Relaxed structures from a DFT study of vanadium (V, which isn't a vacancy) on Zn's site in ZnO (P63mc)

They can include metastable forms and reference structures, such as a clean host or a free molecule. Learned potentials proposed many of the starting structures, and made any amorphous part.

A periodic cell (O36VZn35, charge +3), relaxed in r2SCAN:
72
Lattice="9.7064 0 0 4.8532 8.406 0 0 0 10.4233" pbc="T T T"
Zn 3.336 1.923 0.014
Zn 6.395 1.923 0.017
V 9.709 1.864 0.011
Zn 8.014 4.734 0.025
Zn 11.424 4.725 0.017
Zn 6.49 7.368 0.023
Zn 12.955 7.374 0.018
Zn 9.722 7.48 0.033
O 9.709 1.868 1.747
O 3.225 1.868 1.952
O 6.482 1.867 1.955
O 4.854 4.669 1.952
O 8.094 4.661 1.961
O 11.32 4.657 1.955
O 6.467 7.478 1.958
O 9.708 7.471 1.99
O 12.95 7.478 1.956
Zn 4.851 0.929 2.624
Zn 3.249 3.74 2.624
Zn 6.455 3.739 2.625
Zn 4.852 6.52 2.625
Zn 8.093 6.539 2.631
Zn 11.322 6.536 2.624
Zn 1.728 0.867 2.668
Zn 7.974 0.866 2.672
Zn 9.705 3.863 2.678
O 1.615 0.943 4.592
O 4.86 0.943 4.582
O 8.105 0.942 4.592
O 3.242 3.738 4.582
O 6.484 3.734 4.582
O 9.714 3.729 4.6
O 4.86 6.548 4.583
O 8.092 6.539 4.589
O 11.338 6.538 4.582
Zn 3.259 1.883 5.213
Zn 6.464 1.879 5.219
Zn 9.714 1.87 5.221
Zn 4.866 4.676 5.198
Zn 8.08 4.68 5.22
Zn 11.353 4.683 5.215
Zn 6.477 7.46 5.219
Zn 9.719 7.478 5.198
Zn 12.951 7.459 5.219
O 3.232 1.863 7.207
O 6.472 1.864 7.211
O 9.706 1.861 7.233
O 4.856 4.668 7.175
O 8.093 4.664 7.213
O 11.322 4.664 7.209
O 6.474 7.474 7.212
O 9.709 7.468 7.174
O 12.943 7.472 7.211
Zn 1.637 0.921 7.699
Zn 8.067 0.92 7.698
Zn 9.707 3.749 7.686
Zn 4.851 0.914 7.783
Zn 3.251 3.74 7.779
Zn 6.457 3.739 7.784
Zn 4.854 6.519 7.782
Zn 8.104 6.542 7.783
Zn 11.311 6.54 7.785
O 4.864 0.927 9.777
O 3.238 3.736 9.767
O 6.495 3.738 9.772
O 11.325 6.547 9.78
O 4.868 6.555 9.769
O 8.116 6.551 9.777
O 8.272 1.042 9.873
O 1.446 1.052 9.878
O 9.723 3.523 9.879
Zn 4.866 4.676 10.409

A periodic cell (O36VZn35, charge +1, atomic moments summing to 1.9 μB), relaxed in r2SCAN:
72
Lattice="9.7064 0 0 4.8532 8.406 0 0 0 10.4233" pbc="T T T"
Zn 3.272 1.882 0.002
Zn 6.448 1.881 0.003
Zn 8.075 4.697 0.003
Zn 11.356 4.692 0.006
Zn 6.489 7.445 0.001
Zn 12.942 7.442 0.002
Zn 9.716 7.476 0.009
O 9.708 1.863 1.901
O 3.232 1.867 1.97
O 6.479 1.866 1.97
O 4.858 4.67 1.965
O 8.096 4.662 1.97
O 11.323 4.66 1.973
O 6.472 7.476 1.968
O 9.709 7.469 1.979
O 12.946 7.475 1.97
Zn 1.638 0.921 2.626
Zn 4.853 0.93 2.611
Zn 8.07 0.92 2.627
Zn 3.245 3.736 2.611
Zn 6.467 3.736 2.612
Zn 9.708 3.75 2.628
Zn 4.855 6.532 2.611
Zn 8.089 6.534 2.613
Zn 11.325 6.533 2.612
O 1.616 0.944 4.588
O 4.861 0.939 4.582
O 8.106 0.942 4.589
O 3.244 3.74 4.582
O 6.48 3.739 4.582
O 9.714 3.726 4.589
O 4.861 6.543 4.582
O 8.094 6.54 4.583
O 11.333 6.54 4.583
Zn 3.248 1.876 5.206
Zn 6.476 1.874 5.207
Zn 9.715 1.871 5.246
Zn 4.863 4.675 5.206
Zn 8.094 4.674 5.208
Zn 11.337 4.674 5.208
Zn 6.478 7.473 5.207
Zn 9.715 7.476 5.203
Zn 12.95 7.471 5.207
O 3.239 1.87 7.189
O 6.473 1.869 7.19
O 9.708 1.864 7.24
O 4.858 4.67 7.185
O 8.093 4.668 7.191
O 11.328 4.667 7.191
O 6.475 7.471 7.19
O 9.711 7.472 7.181
O 12.945 7.469 7.191
Zn 1.643 0.921 7.783
Zn 4.855 0.928 7.801
Zn 8.068 0.919 7.783
Zn 3.244 3.738 7.809
Zn 6.469 3.738 7.807
Zn 9.71 3.756 7.787
Zn 4.856 6.532 7.806
Zn 8.097 6.538 7.799
Zn 11.321 6.537 7.802
O 4.86 0.933 9.785
O 1.59 0.962 9.809
O 8.127 0.955 9.812
O 3.24 3.737 9.79
O 6.487 3.736 9.788
O 9.717 3.695 9.812
O 8.103 6.544 9.782
O 11.326 6.541 9.786
O 4.862 6.551 9.788
V 9.71 1.867 10.393
Zn 4.865 4.677 10.414

A periodic cell (O36VZn35, charge +2, atomic moments summing to 0.9 μB), relaxed in r2SCAN:
72
Lattice="9.7064 0 0 4.8532 8.406 0 0 0 10.4233" pbc="T T T"
Zn 3.301 1.912 0.023
Zn 6.417 1.912 0.016
Zn 8.063 4.711 0.001
Zn 11.392 4.704 0.021
Zn 12.95 7.403 0.014
Zn 9.723 7.482 0.028
O 9.687 1.847 1.81
O 3.221 1.868 1.974
O 6.474 1.867 1.969
O 4.858 4.67 1.961
O 8.097 4.658 1.953
O 11.32 4.653 1.972
O 6.47 7.473 1.951
O 9.707 7.471 1.99
O 12.944 7.468 1.966
Zn 1.66 0.894 2.63
Zn 4.845 0.93 2.624
Zn 8.015 0.885 2.646
Zn 3.249 3.74 2.626
Zn 6.464 3.739 2.62
Zn 9.702 3.776 2.63
Zn 4.856 6.526 2.62
Zn 8.09 6.532 2.619
Zn 11.317 6.528 2.623
O 1.611 0.945 4.576
O 4.861 0.943 4.588
O 8.106 0.942 4.585
O 3.244 3.741 4.589
O 6.485 3.736 4.585
O 9.714 3.72 4.576
O 4.861 6.549 4.585
O 8.095 6.54 4.584
O 11.335 6.539 4.588
Zn 3.248 1.878 5.208
Zn 6.473 1.877 5.218
Zn 9.714 1.87 5.237
Zn 4.868 4.677 5.204
Zn 8.095 4.676 5.208
Zn 11.338 4.675 5.209
Zn 6.481 7.471 5.208
Zn 9.718 7.479 5.204
Zn 12.949 7.467 5.218
O 3.235 1.869 7.197
O 6.473 1.866 7.208
O 9.7 1.855 7.237
O 4.857 4.671 7.182
O 8.095 4.667 7.196
O 11.323 4.664 7.198
O 6.476 7.473 7.197
O 9.712 7.474 7.181
O 12.941 7.473 7.209
Zn 1.639 0.921 7.737
Zn 9.707 3.747 7.738
Zn 4.849 0.924 7.798
Zn 8.063 0.919 7.754
Zn 3.247 3.741 7.797
Zn 6.464 3.742 7.794
Zn 4.856 6.528 7.793
Zn 8.102 6.54 7.783
Zn 11.313 6.535 7.796
O 4.858 0.935 9.789
O 1.524 1.044 9.826
O 9.752 3.593 9.819
O 3.25 3.745 9.783
O 6.5 3.743 9.778
O 8.116 6.55 9.775
O 11.326 6.54 9.787
O 4.873 6.561 9.777
O 8.189 0.997 9.88
V 9.703 1.86 10.407
Zn 4.878 4.683 10.413
Zn 6.496 7.422 10.422

A periodic cell (O70VZn69, charge +3), relaxed in r2SCAN:
140
Lattice="9.7064 5.604 -5.2116 3.2355 11.208 5.2116 11.3242 -2.802 5.2116" pbc="T T T"
O 9.709 7.474 -3.505
O 8.108 4.686 -3.277
O 11.306 4.686 -3.267
Zn 6.472 3.722 -2.63
Zn 9.706 3.715 -2.599
Zn 7.984 6.476 -2.57
Zn 11.425 6.478 -2.564
O 6.477 3.74 -0.661
O 16.19 3.727 -0.661
O 8.106 6.546 -0.656
O 14.551 6.542 -0.651
O 11.327 12.13 -0.652
O 1.436 1.044 -0.582
O 12.936 3.747 -0.647
O 9.707 3.751 -0.639
O 11.313 6.554 -0.649
O 9.717 9.321 -0.647
O 12.944 9.339 -0.634
Zn 3.34 1.926 0.007
Zn 6.472 1.874 -0.024
Zn 9.693 1.884 -0.025
Zn 12.948 1.881 -0.037
Zn 4.88 4.683 -0.022
Zn 8.088 4.666 0
Zn 11.326 4.675 0.002
Zn 14.552 4.676 -0.03
Zn 17.692 4.719 -0.003
Zn 6.468 7.471 0
Zn 9.708 7.471 0.024
Zn 12.951 7.483 0.017
Zn 16.153 7.486 -0.019
Zn 8.094 10.272 0.003
Zn 11.342 10.274 0.017
Zn 14.568 10.276 -0.006
Zn 12.945 13.045 -0.02
O 3.21 1.876 1.942
O 6.449 1.875 1.949
O 16.199 1.878 1.946
O 1.613 4.641 1.942
O 4.841 4.662 1.945
O 14.573 4.678 1.947
O 17.818 4.677 1.937
O 19.417 7.447 1.944
O 9.721 13.08 1.945
O 4.833 -0.925 1.962
O 9.698 1.873 1.982
O 12.954 1.876 1.973
O 8.084 4.672 1.963
O 11.327 4.681 1.967
O 6.47 7.466 1.963
O 9.704 7.47 1.98
O 12.942 7.473 1.981
O 16.183 7.467 1.957
O 8.1 10.269 1.968
O 11.326 10.271 1.981
O 14.555 10.27 1.975
O 17.791 10.26 1.958
O 12.942 13.083 1.956
O 16.163 13.079 1.958
Zn 11.328 0.964 2.436
Zn 4.854 0.933 2.593
Zn 14.589 0.949 2.556
Zn 8.057 0.95 2.562
Zn 3.252 3.744 2.623
Zn 6.465 3.744 2.587
Zn 16.168 3.74 2.583
Zn 9.706 3.76 2.576
Zn 12.952 3.764 2.569
Zn 4.858 6.527 2.587
Zn 8.085 6.536 2.601
Zn 11.326 6.546 2.61
Zn 14.56 6.543 2.595
Zn 17.777 6.546 2.613
Zn 6.491 9.327 2.575
Zn 9.716 9.336 2.611
Zn 12.942 9.338 2.615
Zn 16.17 9.336 2.595
Zn 19.398 9.348 2.594
Zn 8.119 12.134 2.568
Zn 11.331 12.138 2.594
Zn 14.554 12.134 2.596
Zn 17.775 12.13 2.579
Zn 16.179 14.927 2.594
Zn 21.029 6.658 2.651
O 8.095 0.927 4.547
O 14.555 0.93 4.542
O 3.234 9.346 4.547
O 9.888 -1.763 4.627
O 11.327 0.72 4.631
O 6.476 3.735 4.561
O 9.725 3.722 4.557
O 12.931 3.721 4.551
O 16.185 3.736 4.552
O 4.858 6.539 4.561
O 8.09 6.538 4.574
O 11.328 6.535 4.587
O 14.563 6.528 4.577
O 17.81 6.53 4.574
O 9.707 9.343 4.588
O 12.942 9.339 4.606
O 16.184 9.329 4.589
O 19.422 9.327 4.564
O 6.469 9.361 4.557
O 8.071 12.137 4.55
O 11.318 12.148 4.576
O 17.789 12.137 4.566
O 14.554 12.15 4.591
O 21.03 12.153 4.55
V 11.322 -0.938 5.181
Zn 9.605 1.926 5.218
Zn 13.045 1.927 5.219
Zn 8.086 4.676 5.191
Zn 11.327 4.677 5.201
Zn 14.567 4.666 5.188
Zn 6.476 7.465 5.192
Zn 9.704 7.47 5.201
Zn 12.947 7.461 5.194
Zn 16.185 7.452 5.186
Zn 4.853 10.154 5.219
Zn 8.096 10.271 5.201
Zn 11.319 10.282 5.196
Zn 14.566 10.275 5.161
Zn 17.812 10.27 5.176
Zn 21.035 10.261 5.181
Zn 22.64 12.96 5.207
Zn 19.399 13.066 5.181
O 11.322 4.646 7.173
O 14.556 4.646 7.161
O 9.693 7.464 7.179
O 12.939 7.461 7.201
O 16.177 7.463 7.192
O 11.316 10.277 7.202
O 14.565 10.278 7.204
O 17.808 10.278 7.185
Zn 12.925 9.328 7.653
Zn 16.205 9.328 7.651
Zn 12.943 3.735 7.804
Zn 11.299 6.515 7.779
Zn 14.559 6.502 7.773
Zn 9.677 9.329 7.779

A periodic cell (O70VZn69, charge +1, atomic moments summing to 1.9 μB), relaxed in r2SCAN:
140
Lattice="9.7064 5.604 -5.2116 3.2355 11.208 5.2116 11.3242 -2.802 5.2116" pbc="T T T"
O 9.703 7.47 -3.319
O 8.097 4.675 -3.24
O 11.318 4.676 -3.239
Zn 6.472 3.733 -2.611
Zn 9.71 3.726 -2.596
Zn 8.068 6.526 -2.59
Zn 11.339 6.526 -2.591
O 1.577 0.954 -0.614
O 6.473 3.739 -0.637
O 9.709 3.741 -0.623
O 12.94 3.739 -0.628
O 16.179 3.736 -0.64
O 8.099 6.544 -0.634
O 11.322 6.547 -0.634
O 14.56 6.543 -0.638
O 9.714 9.334 -0.633
O 12.947 9.343 -0.634
O 11.329 12.14 -0.639
Zn 3.268 1.875 -0.002
Zn 6.476 1.872 -0.008
Zn 9.704 1.873 0.001
Zn 12.947 1.873 0.002
Zn 4.86 4.673 -0.008
Zn 8.089 4.67 0.004
Zn 11.328 4.675 0.006
Zn 14.556 4.678 -0.01
Zn 17.755 4.683 0.006
Zn 6.471 7.471 0.004
Zn 9.711 7.474 0.02
Zn 12.95 7.481 0.003
Zn 16.173 7.48 -0.006
Zn 8.095 10.274 0.005
Zn 11.336 10.277 0.003
Zn 14.564 10.278 0.004
Zn 12.946 13.069 -0.006
O 4.842 -0.932 1.972
O 3.221 1.868 1.965
O 6.463 1.869 1.969
O 9.701 1.871 1.985
O 12.944 1.872 1.987
O 16.182 1.87 1.968
O 1.611 4.657 1.966
O 4.849 4.667 1.967
O 8.084 4.67 1.976
O 11.323 4.673 1.979
O 14.564 4.674 1.969
O 17.803 4.674 1.973
O 6.468 7.468 1.975
O 9.704 7.471 1.986
O 12.943 7.475 1.978
O 16.18 7.476 1.975
O 19.416 7.463 1.973
O 8.091 10.271 1.979
O 11.327 10.274 1.978
O 14.56 10.276 1.984
O 17.793 10.269 1.977
O 9.711 13.078 1.968
O 12.946 13.077 1.974
O 16.172 13.077 1.976
Zn 4.848 0.935 2.596
Zn 8.076 0.938 2.595
Zn 14.569 0.939 2.598
Zn 11.321 0.957 2.567
Zn 3.24 3.737 2.605
Zn 6.466 3.737 2.6
Zn 9.701 3.744 2.599
Zn 12.946 3.749 2.598
Zn 16.175 3.737 2.6
Zn 4.85 6.532 2.599
Zn 8.084 6.535 2.607
Zn 11.328 6.543 2.608
Zn 14.562 6.542 2.601
Zn 17.788 6.545 2.616
Zn 21.029 6.555 2.622
Zn 6.475 9.331 2.599
Zn 9.713 9.341 2.608
Zn 12.944 9.341 2.611
Zn 16.174 9.343 2.619
Zn 19.407 9.34 2.607
Zn 8.102 12.139 2.598
Zn 11.328 12.142 2.601
Zn 14.56 12.14 2.619
Zn 17.787 12.137 2.602
Zn 16.175 14.938 2.607
O 9.738 -1.849 4.601
O 8.095 0.933 4.578
O 11.323 0.89 4.597
O 14.554 0.93 4.578
O 6.471 3.738 4.577
O 9.709 3.735 4.578
O 12.94 3.736 4.577
O 16.181 3.735 4.575
O 4.854 6.538 4.576
O 8.088 6.537 4.582
O 11.328 6.541 4.586
O 14.563 6.538 4.581
O 17.8 6.537 4.588
O 3.237 9.346 4.576
O 6.471 9.343 4.578
O 9.71 9.342 4.585
O 12.949 9.344 4.595
O 16.177 9.342 4.603
O 19.415 9.337 4.583
O 8.087 12.14 4.577
O 11.326 12.145 4.581
O 14.56 12.141 4.603
O 17.793 12.141 4.583
O 21.03 12.144 4.571
V 11.319 -0.936 5.174
Zn 9.681 1.896 5.219
Zn 12.965 1.894 5.211
Zn 8.083 4.673 5.209
Zn 11.322 4.676 5.207
Zn 14.567 4.673 5.203
Zn 6.47 7.466 5.209
Zn 9.704 7.471 5.205
Zn 12.947 7.472 5.206
Zn 16.181 7.468 5.212
Zn 4.864 10.238 5.218
Zn 8.093 10.269 5.206
Zn 11.327 10.279 5.205
Zn 14.561 10.275 5.228
Zn 17.802 10.276 5.214
Zn 21.036 10.267 5.201
Zn 22.639 13.035 5.216
Zn 19.408 13.075 5.2
O 11.32 4.659 7.184
O 14.556 4.663 7.18
O 9.699 7.468 7.185
O 12.938 7.467 7.193
O 16.176 7.466 7.196
O 11.318 10.275 7.193
O 14.556 10.273 7.235
O 17.798 10.274 7.198
Zn 12.94 3.73 7.808
Zn 11.313 6.527 7.799
Zn 14.556 6.525 7.805
Zn 9.692 9.335 7.799
Zn 12.917 9.326 7.782
Zn 16.195 9.325 7.779

A periodic cell (O70VZn69, charge +2, atomic moments summing to 0.9 μB), relaxed in r2SCAN:
140
Lattice="9.7064 5.604 -5.2116 3.2355 11.208 5.2116 11.3242 -2.802 5.2116" pbc="T T T"
O 9.685 7.456 -3.423
O 8.101 4.673 -3.255
O 11.313 4.681 -3.26
Zn 6.471 3.725 -2.617
Zn 9.711 3.717 -2.598
Zn 8.02 6.493 -2.577
Zn 11.358 6.508 -2.589
O 1.511 1.034 -0.607
O 6.476 3.739 -0.646
O 9.71 3.744 -0.631
O 12.939 3.739 -0.637
O 16.189 3.732 -0.644
O 8.102 6.544 -0.644
O 11.315 6.55 -0.648
O 14.559 6.54 -0.642
O 9.715 9.322 -0.647
O 12.95 9.342 -0.627
O 11.329 12.136 -0.643
Zn 3.3 1.905 0.018
Zn 6.474 1.873 -0.016
Zn 9.702 1.876 -0.011
Zn 12.948 1.874 -0.008
Zn 4.871 4.678 -0.011
Zn 8.091 4.666 0.003
Zn 11.329 4.676 0.003
Zn 14.554 4.674 -0.017
Zn 17.729 4.704 0.006
Zn 6.47 7.472 0.002
Zn 9.71 7.471 0.026
Zn 12.95 7.478 0.006
Zn 16.169 7.48 -0.014
Zn 8.098 10.271 0.002
Zn 11.337 10.273 0.006
Zn 14.571 10.278 0
Zn 12.947 13.06 -0.013
O 4.838 -0.93 1.969
O 3.21 1.872 1.967
O 6.455 1.87 1.96
O 9.702 1.869 1.983
O 12.949 1.871 1.985
O 16.191 1.874 1.959
O 1.611 4.641 1.966
O 4.848 4.665 1.96
O 8.086 4.67 1.97
O 11.328 4.677 1.972
O 14.566 4.674 1.961
O 17.807 4.674 1.96
O 19.422 7.449 1.953
O 6.471 7.468 1.97
O 9.704 7.469 1.986
O 12.942 7.472 1.976
O 16.183 7.47 1.966
O 8.098 10.271 1.972
O 11.326 10.272 1.976
O 14.561 10.272 1.98
O 17.796 10.262 1.968
O 9.714 13.077 1.96
O 12.945 13.077 1.965
O 16.169 13.077 1.967
Zn 11.326 0.955 2.51
Zn 4.849 0.933 2.597
Zn 8.068 0.944 2.578
Zn 14.58 0.943 2.583
Zn 3.251 3.742 2.623
Zn 6.468 3.739 2.593
Zn 9.706 3.75 2.585
Zn 16.169 3.738 2.596
Zn 12.948 3.752 2.59
Zn 4.855 6.532 2.593
Zn 8.084 6.534 2.607
Zn 11.329 6.544 2.61
Zn 14.56 6.542 2.598
Zn 17.784 6.547 2.614
Zn 21.027 6.574 2.624
Zn 6.485 9.331 2.584
Zn 9.716 9.338 2.61
Zn 12.944 9.339 2.608
Zn 16.176 9.339 2.607
Zn 19.405 9.336 2.599
Zn 8.108 12.137 2.588
Zn 11.33 12.138 2.598
Zn 14.56 12.136 2.609
Zn 17.782 12.13 2.593
Zn 16.175 14.932 2.6
O 9.81 -1.81 4.648
O 11.36 0.787 4.601
O 8.105 0.932 4.563
O 14.562 0.932 4.565
O 6.477 3.735 4.569
O 9.723 3.72 4.566
O 12.936 3.721 4.571
O 16.183 3.736 4.567
O 4.857 6.54 4.568
O 8.089 6.536 4.581
O 11.328 6.537 4.588
O 14.561 6.534 4.58
O 17.805 6.535 4.581
O 9.71 9.343 4.589
O 12.946 9.341 4.596
O 16.182 9.335 4.596
O 19.419 9.332 4.573
O 3.242 9.351 4.562
O 6.469 9.357 4.565
O 8.074 12.142 4.569
O 11.322 12.145 4.58
O 14.559 12.144 4.597
O 17.791 12.137 4.578
O 21.034 12.149 4.566
V 11.313 -0.944 5.173
Zn 9.664 1.902 5.214
Zn 13.008 1.902 5.228
Zn 8.089 4.669 5.2
Zn 11.326 4.676 5.206
Zn 14.566 4.669 5.197
Zn 6.473 7.468 5.2
Zn 9.704 7.47 5.206
Zn 12.947 7.469 5.203
Zn 16.183 7.461 5.199
Zn 4.863 10.211 5.212
Zn 8.097 10.271 5.205
Zn 11.325 10.279 5.204
Zn 14.565 10.273 5.194
Zn 17.808 10.271 5.201
Zn 21.036 10.261 5.193
Zn 22.645 12.997 5.215
Zn 19.403 13.068 5.193
O 11.322 4.651 7.18
O 14.554 4.653 7.172
O 9.696 7.465 7.185
O 12.937 7.465 7.202
O 16.177 7.465 7.194
O 11.318 10.273 7.203
O 14.555 10.269 7.218
O 17.802 10.276 7.195
Zn 12.919 9.325 7.726
Zn 16.199 9.328 7.722
Zn 12.941 3.727 7.808
Zn 11.305 6.518 7.794
Zn 14.558 6.513 7.787
Zn 9.683 9.331 7.795

A periodic cell (O36VZn35, charge +3), relaxed in HSE06:
72
Lattice="9.7064 0 0 4.8532 8.406 0 0 0 10.4233" pbc="T T T"
Zn 3.335 1.927 0.027
Zn 6.389 1.926 0.025
V 9.71 1.866 0.006
Zn 8 4.726 0.028
Zn 11.427 4.724 0.027
Zn 6.477 7.362 0.027
Zn 12.953 7.367 0.025
Zn 9.715 7.475 0.025
O 9.711 1.867 1.715
O 3.231 1.871 1.962
O 6.482 1.871 1.961
O 4.857 4.67 1.955
O 8.094 4.662 1.961
O 11.327 4.661 1.962
O 6.469 7.476 1.961
O 9.71 7.471 1.984
O 12.952 7.476 1.961
Zn 4.856 0.927 2.625
Zn 3.254 3.744 2.63
Zn 6.458 3.744 2.629
Zn 4.856 6.52 2.63
Zn 8.098 6.541 2.627
Zn 11.322 6.539 2.624
Zn 1.74 0.864 2.664
Zn 7.968 0.862 2.667
Zn 9.709 3.874 2.667
O 1.618 0.939 4.585
O 4.86 0.941 4.585
O 8.099 0.938 4.586
O 3.239 3.736 4.588
O 6.481 3.737 4.588
O 9.712 3.732 4.587
O 4.861 6.544 4.588
O 8.092 6.538 4.586
O 11.335 6.538 4.584
Zn 3.258 1.881 5.214
Zn 6.461 1.882 5.215
Zn 9.713 1.869 5.191
Zn 4.861 4.673 5.203
Zn 8.078 4.682 5.214
Zn 11.349 4.682 5.214
Zn 6.478 7.455 5.214
Zn 9.715 7.475 5.201
Zn 12.95 7.454 5.215
O 3.236 1.865 7.21
O 6.478 1.865 7.212
O 9.709 1.866 7.204
O 4.857 4.669 7.182
O 8.096 4.668 7.211
O 11.325 4.668 7.21
O 6.476 7.475 7.211
O 9.711 7.471 7.181
O 12.946 7.474 7.211
Zn 1.631 0.927 7.67
Zn 8.082 0.926 7.671
Zn 9.71 3.745 7.664
Zn 4.856 0.917 7.79
Zn 3.252 3.742 7.788
Zn 6.462 3.742 7.789
Zn 4.857 6.522 7.788
Zn 8.106 6.545 7.789
Zn 11.314 6.544 7.791
O 4.861 0.929 9.789
O 3.235 3.734 9.779
O 6.488 3.734 9.78
O 8.104 6.544 9.788
O 11.325 6.543 9.789
O 4.862 6.55 9.779
O 1.423 1.061 9.88
O 8.293 1.052 9.879
O 9.719 3.5 9.881
Zn 4.861 4.672 10.41

A periodic cell (O36VZn35, charge +2, net moment 1 μB), relaxed in HSE06:
72
Lattice="9.7064 0 0 4.8532 8.406 0 0 0 10.4233" pbc="T T T"
Zn 3.299 1.912 0.02
Zn 6.418 1.909 0.019
Zn 8.053 4.706 0.01
Zn 11.394 4.701 0.019
Zn 6.487 7.418 0.01
Zn 12.951 7.402 0.019
Zn 9.719 7.479 0.018
O 9.693 1.856 1.79
O 3.225 1.869 1.971
O 6.474 1.869 1.971
O 4.859 4.67 1.962
O 8.097 4.661 1.959
O 11.321 4.655 1.97
O 6.472 7.478 1.959
O 9.71 7.471 1.981
O 12.946 7.469 1.97
Zn 1.666 0.9 2.63
Zn 4.848 0.929 2.62
Zn 8.017 0.889 2.641
Zn 3.25 3.741 2.62
Zn 6.465 3.741 2.619
Zn 9.704 3.786 2.63
Zn 4.858 6.526 2.619
Zn 8.095 6.537 2.615
Zn 11.319 6.53 2.62
O 1.611 0.942 4.576
O 4.858 0.94 4.587
O 8.1 0.938 4.582
O 3.241 3.738 4.586
O 6.482 3.737 4.587
O 9.712 3.722 4.576
O 4.861 6.545 4.586
O 8.093 6.538 4.582
O 11.333 6.536 4.587
Zn 3.247 1.877 5.207
Zn 6.468 1.877 5.213
Zn 9.709 1.867 5.217
Zn 4.862 4.674 5.203
Zn 8.091 4.676 5.208
Zn 11.338 4.673 5.207
Zn 6.479 7.467 5.208
Zn 9.714 7.475 5.201
Zn 12.949 7.462 5.213
O 3.233 1.867 7.2
O 6.479 1.865 7.209
O 9.703 1.862 7.219
O 4.859 4.671 7.184
O 8.1 4.668 7.202
O 11.323 4.665 7.2
O 6.478 7.478 7.202
O 9.712 7.473 7.183
O 12.945 7.476 7.208
Zn 1.631 0.929 7.736
Zn 8.076 0.924 7.741
Zn 9.712 3.744 7.738
Zn 4.852 0.925 7.796
Zn 3.248 3.741 7.797
Zn 6.468 3.742 7.796
Zn 4.859 6.528 7.796
Zn 8.103 6.542 7.791
Zn 11.317 6.538 7.796
O 4.859 0.936 9.791
O 1.504 1.049 9.838
O 9.748 3.574 9.834
O 3.248 3.742 9.784
O 6.497 3.739 9.784
O 8.106 6.545 9.786
O 11.328 6.539 9.79
O 4.869 6.558 9.784
O 8.212 1.006 9.886
V 9.703 1.862 10.408
Zn 4.872 4.68 10.414

A periodic cell (O36VZn35, charge +1, net moment 2 μB), relaxed in HSE06:
72
Lattice="9.7064 0 0 4.8532 8.406 0 0 0 10.4233" pbc="T T T"
Zn 3.269 1.882 0.005
Zn 6.45 1.881 0.005
Zn 8.074 4.692 0.005
Zn 11.354 4.689 0.005
Zn 6.485 7.445 0.005
Zn 12.943 7.444 0.005
Zn 9.714 7.475 0.005
O 9.709 1.867 1.876
O 3.232 1.866 1.972
O 6.481 1.866 1.972
O 4.857 4.67 1.967
O 8.097 4.664 1.972
O 11.324 4.663 1.972
O 6.473 7.478 1.972
O 9.71 7.471 1.975
O 12.948 7.477 1.972
Zn 1.636 0.924 2.622
Zn 4.856 0.931 2.609
Zn 8.076 0.923 2.623
Zn 3.244 3.738 2.608
Zn 6.469 3.737 2.609
Zn 9.71 3.751 2.622
Zn 4.856 6.532 2.609
Zn 8.093 6.537 2.61
Zn 11.326 6.536 2.609
O 1.615 0.941 4.586
O 4.86 0.938 4.582
O 8.104 0.941 4.586
O 3.243 3.738 4.582
O 6.479 3.738 4.582
O 9.713 3.727 4.585
O 4.861 6.542 4.582
O 8.094 6.539 4.583
O 11.333 6.539 4.582
Zn 3.246 1.874 5.205
Zn 6.475 1.874 5.206
Zn 9.713 1.87 5.234
Zn 4.861 4.673 5.205
Zn 8.093 4.673 5.207
Zn 11.336 4.673 5.205
Zn 6.478 7.471 5.206
Zn 9.714 7.475 5.201
Zn 12.95 7.47 5.206
O 3.237 1.867 7.192
O 6.476 1.867 7.192
O 9.709 1.867 7.231
O 4.858 4.67 7.187
O 8.096 4.668 7.194
O 11.326 4.668 7.192
O 6.476 7.475 7.193
O 9.711 7.472 7.182
O 12.945 7.473 7.193
Zn 1.638 0.925 7.786
Zn 4.856 0.929 7.803
Zn 8.075 0.923 7.784
Zn 3.243 3.738 7.807
Zn 6.471 3.737 7.807
Zn 9.711 3.753 7.786
Zn 4.857 6.533 7.807
Zn 8.097 6.539 7.802
Zn 11.323 6.538 7.802
O 4.859 0.934 9.79
O 1.57 0.969 9.822
O 8.147 0.966 9.821
O 3.238 3.735 9.791
O 6.486 3.735 9.792
O 9.715 3.673 9.821
O 4.861 6.549 9.792
O 8.099 6.542 9.789
O 11.329 6.54 9.79
V 9.71 1.867 10.389
Zn 4.862 4.673 10.415
